Relaxed structures: SiC

In SiC, every Si atom was replaced by Zr or Sn. Each began in the structure of SiC, and the atoms and the lattice relaxed within its symmetry.

ZrC (P63mc), unstable to distortion according to a learned potential, relaxed in PBE (GPAW):
{"group": "P6_3mc", "cell": {"a": 3.841, "c": 9.52}, "sites": [["C", "2a", 0, 0, 0.0414], ["C", "2b", "1/3", "2/3", 0.7753], ["Zr", "2a", 0, 0, 0.2749], ["Zr", "2b", "1/3", "2/3", 0.5324]]}
